Relaxed structures: MgSn5O6

In MgSn5O6, every Mg atom was replaced by Cu, Zn or Cd. Each began in the structure of MgSn5O6, and the atoms and the lattice relaxed within its symmetry.

ZnSn5O6 (P4mm), unstable to distortion according to a learned potential, relaxed in rev-vdW-DF2 (VASP):
{"group": "P4mm", "cell": {"a": 3.863, "c": 14.28}, "sites": [["O", "2c", 0, 0.5, 0.0083], ["O", "2c", 0, 0.5, 0.3314], ["O", "2c", 0, 0.5, 0.6695], ["Sn", "1a", 0, 0, 0.4137], ["Sn", "1a", 0, 0, 0.7516], ["Sn", "1b", 0.5, 0.5, 0.2511], ["Sn", "1b", 0.5, 0.5, 0.5898], ["Sn", "1b", 0.5, 0.5, 0.9298], ["Zn", "1a", 0, 0, 0.0455]]}

CdSn5O6 (P4mm), held on the lattice of MgSn5O6, relaxed in rev-vdW-DF2 (VASP):
{"group": "P4mm", "cell": {"a": 3.865, "c": 14.396}, "sites": [["Cd", "1a", 0, 0, 0.0713], ["O", "2c", 0, 0.5, 0.3324], ["O", "2c", 0, 0.5, 0.6657], ["O", "2c", 0, 0.5, 0.9985], ["Sn", "1a", 0, 0, 0.4162], ["Sn", "1a", 0, 0, 0.7497], ["Sn", "1b", 0.5, 0.5, 0.2549], ["Sn", "1b", 0.5, 0.5, 0.589], ["Sn", "1b", 0.5, 0.5, 0.9256]]}
